Relaxed structures: TaMoS4

The amount of Fe in a sheet of TaMoS4 was varied, by putting it in place of one Mo atom in cells of 36 and 24 atoms. In each cell the atoms and the in-plane lattice relaxed.

A sheet of TaMoS4, relaxed in PBEsol (VASP):
6
Lattice="3.2326 0 0 0 5.6077 0 0 0 16.1372" pbc="T T F"
S 1.616 0.97 6.535
S 0 3.725 6.514
Mo 0 1.885 8.07
Ta 1.616 4.669 8.07
S 1.616 0.97 9.606
S 0 3.725 9.626

A sheet of TaMoS4, relaxed in MS2 (GPAW):
6
Lattice="3.2588 0 0 0 5.651 0 0 0 16.1372" pbc="T T F"
S 1.629 0.972 6.532
S 0 3.76 6.511
Mo 0 1.9 8.07
Ta 1.629 4.702 8.07
S 1.629 0.972 9.609
S 0 3.76 9.63

Fe substituting for Mo in a sheet of TaMoS4, 16.7% Fe, relaxed in PBEsol (VASP) (doubtful):
36
Lattice="9.6685 5.5719 0 -9.6685 5.5719 0 0 0 16.1372" pbc="T T F"
S -3.221 3.69 6.508
S 3.221 3.69 6.508
S -4.835 6.531 6.528
S -1.608 6.526 6.535
S 1.608 6.526 6.535
S 4.835 6.531 6.528
S -3.215 9.285 6.504
S 0 9.283 6.505
S 3.215 9.285 6.504
S -1.533 1.015 6.599
S 1.533 1.015 6.599
S 0 3.603 6.561
Mo -3.238 1.885 8.07
Fe 0 1.892 8.07
Mo 3.238 1.885 8.07
Ta -4.844 4.64 8.07
Ta -1.61 4.619 8.07
Ta 1.61 4.619 8.07
Ta 4.844 4.64 8.07
Ta -8.069 4.65 8.07
Ta 8.069 4.65 8.07
Mo -3.224 7.449 8.07
Mo 0 7.437 8.07
Mo 3.224 7.449 8.07
S -1.533 1.015 9.541
S 1.533 1.015 9.541
S 0 3.603 9.579
S -3.221 3.69 9.632
S 3.221 3.69 9.632
S -4.835 6.531 9.612
S -1.608 6.526 9.606
S 1.608 6.526 9.606
S 4.835 6.531 9.612
S -3.215 9.285 9.636
S 0 9.283 9.635
S 3.215 9.285 9.636

Fe substituting for Mo in a sheet of TaMoS4, 25% Fe, relaxed in PBEsol (VASP) (doubtful):
24
Lattice="6.4275 5.5499 0 -6.4275 5.5499 0 0 0 16.1372" pbc="T T F"
S -3.221 3.682 6.5
S 3.221 3.682 6.5
S -1.6 6.489 6.523
S 1.6 6.489 6.523
S 0 9.254 6.503
S 0 3.588 6.558
S -4.891 6.569 6.596
S 4.891 6.569 6.596
Fe 0 1.885 8.07
Ta -4.834 4.642 8.07
Ta -1.605 4.6 8.07
Ta 1.605 4.6 8.07
Ta 4.834 4.642 8.07
Mo -3.182 7.426 8.07
Mo 0 7.401 8.07
Mo 3.182 7.426 8.07
S -4.891 6.569 9.544
S 4.891 6.569 9.544
S 0 3.588 9.583
S -3.221 3.682 9.641
S 3.221 3.682 9.641
S -1.6 6.489 9.617
S 1.6 6.489 9.617
S 0 9.254 9.638

Fe substituting for Mo in a sheet of TaMoS4, 25% Fe, relaxed in MS2 (GPAW) (doubtful):
24
Lattice="6.4831 5.6017 0 -6.4831 5.6017 0 0 0 16.1372" pbc="T T F"
S -3.244 3.718 6.499
S 3.244 3.718 6.499
S -1.612 6.551 6.519
S 1.612 6.551 6.519
S 0 9.35 6.501
S 0 3.648 6.556
S -4.92 6.609 6.586
S 4.92 6.609 6.586
Fe 0 1.903 8.07
Ta -4.869 4.682 8.07
Ta -1.621 4.652 8.07
Ta 1.621 4.652 8.07
Ta 4.869 4.682 8.07
Mo -3.21 7.487 8.07
Mo 0 7.477 8.07
Mo 3.21 7.487 8.07
S 0 3.648 9.585
S -3.244 3.718 9.641
S 3.244 3.718 9.641
S -4.92 6.609 9.555
S -1.612 6.551 9.621
S 1.612 6.551 9.621
S 4.92 6.609 9.555
S 0 9.35 9.639
